Relaxed structures: Sr7Ca3

In Sr7Ca3, one Sr atom in 21 (site 2 of 4) was replaced by Y or Ba. All runs used one cell of 30 atoms, in which the atoms and the lattice relaxed.

Sr7Ca3 (P-1), relaxed in PBEsol:
{"group": "P-1", "cell": {"a": 5.763, "b": 8.178, "c": 10.836, "alpha": 100.8, "beta": 105.33, "gamma": 90.23}, "sites": [["Ca", "1c", 0, 0.5, 0], ["Ca", "2i", 0.2019, 0.0988, 0.4039], ["Sr", "1a", 0, 0, 0], ["Sr", "2i", 0.2004, 0.6038, 0.4008], ["Sr", "2i", 0.3983, 0.1974, 0.7966], ["Sr", "2i", 0.4002, 0.6995, 0.8004]]}

Sr7Ca3 (P-1), relaxed in HSE06:
{"group": "P-1", "cell": {"a": 5.923, "b": 8.421, "c": 11.183, "alpha": 100.68, "beta": 105.09, "gamma": 90.48}, "sites": [["Ca", "1c", 0, 0.5, 0], ["Ca", "2i", 0.2022, 0.0992, 0.4047], ["Sr", "1a", 0, 0, 0], ["Sr", "2i", 0.2004, 0.6038, 0.4009], ["Sr", "2i", 0.3983, 0.1972, 0.7965], ["Sr", "2i", 0.4003, 0.6998, 0.8005]]}

Y substituting for Sr (site 2 of 4) in Sr7Ca3 (P-1), 1 in 21, relaxed in PBEsol:
30
Lattice="-1.6009 -5.7133 7.9526 10.3865 -2.8718 0.0113 -1.6128 11.4745 7.9846" pbc="T T T"
Ca 4.01 0.007 0.875
Sr 1.634 2.806 2.435
Sr 5.548 -2.793 3.197
Sr 5.54 2.794 3.207
Ca -0.713 0.027 3.993
Ca -0.808 5.703 4.011
Y 3.188 0.009 4.822
Sr 3.195 5.736 4.817
Sr 7.192 -5.69 5.552
Sr 7.109 -0.01 5.591
Sr 7.178 5.718 5.601
Sr 0.87 -2.775 6.355
Sr 0.858 2.805 6.367
Sr 0.806 8.599 6.418
Ca 4.7 -2.784 7.134
Ca 4.709 2.79 7.14
Ca 4.729 8.616 7.204
Sr 8.791 -8.554 7.93
Sr -1.606 0.003 7.977
Sr -1.604 5.728 7.989
Ca 2.461 0.006 8.665
Ca 2.428 5.746 8.77
Sr 6.358 -5.707 9.528
Sr 6.345 5.766 9.55
Sr 6.346 -0.021 9.578
Sr -0.006 2.867 10.362
Sr 0.01 8.693 10.416
Sr 3.994 2.886 11.123
Ca -2.405 5.767 11.946
Sr 1.572 5.748 12.8

Y substituting for Sr (site 2 of 4) in Sr7Ca3 (P-1), 1 in 21, relaxed in r2SCAN:
30
Lattice="-1.6271 -5.8382 8.1337 10.6832 -2.9561 0.0216 -1.6585 11.7848 8.2054" pbc="T T T"
Ca 4.13 0.006 0.906
Sr 1.679 2.881 2.5
Sr 5.713 -2.863 3.278
Sr 5.692 2.867 3.302
Ca -0.723 0.036 4.092
Ca -0.832 5.86 4.121
Y 3.286 0.016 4.949
Sr 3.285 5.885 4.953
Sr 7.414 -5.833 5.69
Sr 7.319 -0.004 5.74
Sr 7.385 5.868 5.765
Sr 0.913 -2.833 6.508
Sr 0.893 2.89 6.532
Sr 0.839 8.832 6.6
Ca 4.84 -2.842 7.312
Ca 4.843 2.871 7.329
Ca 4.859 8.843 7.407
Sr -1.617 -5.808 8.102
Sr -1.634 0.024 8.169
Sr -1.641 5.894 8.195
Ca 2.549 0.023 8.882
Ca 2.512 5.909 9.003
Sr 6.553 -5.833 9.759
Sr 6.533 -0.006 9.821
Sr 6.529 5.922 9.808
Sr 0.005 2.967 10.626
Sr 0.016 8.933 10.692
Sr 4.114 2.978 11.411
Ca -2.461 5.941 12.252
Sr 1.632 5.926 13.139

Y substituting for Sr (site 2 of 4) in Sr7Ca3 (P-1), 1 in 21, relaxed in HSE06:
30
Lattice="-1.6281 -5.8535 8.142 10.7225 -2.9771 0.0186 -1.6732 11.8463 8.233" pbc="T T T"
Ca 4.143 0.001 0.915
Sr 1.678 2.894 2.509
Sr 5.736 -2.88 3.283
Sr 5.708 2.884 3.31
Ca -0.722 0.037 4.103
Ca -0.841 5.895 4.132
Y 3.297 0.018 4.955
Sr 3.291 5.912 4.966
Sr 7.447 -5.864 5.697
Sr 7.344 0 5.746
Sr 7.408 5.897 5.781
Sr 0.917 -2.842 6.521
Sr 0.892 2.909 6.548
Sr 0.838 8.878 6.623
Ca 4.862 -2.845 7.317
Ca 4.858 2.888 7.34
Ca 4.869 8.882 7.426
Sr -1.617 -5.83 8.116
Sr -1.639 0.036 8.181
Sr -1.65 5.934 8.213
Ca 2.555 0.033 8.898
Ca 2.515 5.942 9.029
Sr 6.58 -5.854 9.77
Sr 6.557 0.006 9.833
Sr 6.55 5.948 9.832
Sr 0.002 2.996 10.649
Sr 0.009 8.981 10.724
Sr 4.121 2.999 11.436
Ca -2.474 5.982 12.282
Sr 1.635 5.966 13.171

Ba substituting for Sr (site 2 of 4) in Sr7Ca3 (P-1), 1 in 21, relaxed in PBEsol:
30
Lattice="-1.6108 -5.7686 8.0244 10.4595 -2.8955 0.0161 -1.6216 11.5655 8.0425" pbc="T T T"
Sr -0.001 -0.008 0.009
Sr 5.641 -2.905 3.183
Ca 9.631 -2.898 4.026
Ba 3.209 0.002 4.863
Sr 3.215 5.785 4.866
Sr 7.243 -5.79 5.633
Sr 7.262 0.01 5.63
Sr 0.821 -2.905 6.455
Sr 0.82 2.92 6.461
Sr 0.828 8.672 6.455
Ca 4.793 -2.903 7.255
Ca 4.784 2.916 7.264
Ca 4.778 8.666 7.256
Sr -1.613 0.012 8.023
Sr 8.84 2.898 8.048
Ca 2.459 -5.777 8.808
Ca 2.448 5.788 8.839
Ca 2.442 0.013 8.858
Sr 6.401 -5.773 9.626
Sr 6.397 0.012 9.619
Sr 6.394 5.778 9.639
Sr -0.022 -2.86 10.437
Sr -0.017 2.906 10.449
Sr -0.024 8.655 10.446
Sr 4.026 -2.865 11.213
Sr 4.011 2.9 11.23
Ca -2.42 0.029 12.036
Ca 8.031 2.889 12.07
Sr 1.599 5.787 12.89
Sr 5.63 0.016 13.659

Ba substituting for Sr (site 2 of 4) in Sr7Ca3 (P-1), 1 in 21, relaxed in r2SCAN:
30
Lattice="-1.6299 -5.8804 8.233 10.7678 -2.9728 0.0383 -1.6599 11.8485 8.2902" pbc="T T T"
Sr -0.001 -0.008 0.011
Sr 5.815 -2.973 3.277
Ca 9.915 -2.966 4.157
Ba 3.317 0.011 5.007
Sr 3.316 5.917 5.027
Sr 7.473 -5.918 5.805
Sr 7.495 0.014 5.816
Sr 0.864 -2.96 6.631
Sr 0.86 3.001 6.655
Sr 0.864 8.882 6.655
Ca 4.952 -2.963 7.473
Ca 4.937 2.999 7.499
Ca 4.918 8.872 7.492
Sr -1.635 0.032 8.244
Sr 9.117 2.972 8.304
Ca 2.572 -5.891 9.037
Ca 2.547 0.03 9.122
Ca 2.545 5.938 9.104
Sr 6.615 -5.891 9.905
Sr 6.609 0.029 9.906
Sr 6.598 5.924 9.941
Sr 0.005 -2.9 10.716
Sr 0.009 2.996 10.747
Sr -0.01 8.873 10.749
Sr 4.181 -2.907 11.532
Sr 4.153 2.987 11.565
Ca -2.457 0.061 12.367
Ca 8.293 2.972 12.436
Sr 1.673 5.953 13.266
Sr 5.832 0.04 14.064

Ba substituting for Sr (site 2 of 4) in Sr7Ca3 (P-1), 1 in 21, relaxed in HSE06:
30
Lattice="-1.6307 -5.9006 8.2492 10.8106 -2.9956 0.0367 -1.6743 11.9163 8.3233" pbc="T T T"
Sr -0.001 -0.009 0.013
Sr 5.841 -2.99 3.285
Ca 9.96 -2.985 4.167
Ba 3.329 0.012 5.022
Sr 3.326 5.95 5.045
Sr 7.507 -5.948 5.814
Sr 7.524 0.014 5.829
Sr 0.866 -2.974 6.649
Sr 0.857 3.026 6.677
Sr 0.859 8.932 6.684
Ca 4.974 -2.973 7.485
Ca 4.954 3.017 7.516
Ca 4.932 8.918 7.517
Sr -1.64 0.041 8.265
Sr 9.149 2.987 8.331
Ca 2.587 -5.915 9.065
Ca 2.557 0.039 9.147
Ca 2.551 5.974 9.139
Sr 6.647 -5.914 9.922
Sr 6.636 0.033 9.929
Sr 6.621 5.957 9.971
Sr 0.007 -2.901 10.744
Sr 0.007 3.022 10.781
Sr -0.016 8.923 10.788
Sr 4.201 -2.913 11.56
Sr 4.167 3.009 11.599
Ca -2.465 0.079 12.399
Ca 8.322 2.988 12.472
Sr 1.677 5.992 13.309
Sr 5.856 0.05 14.101
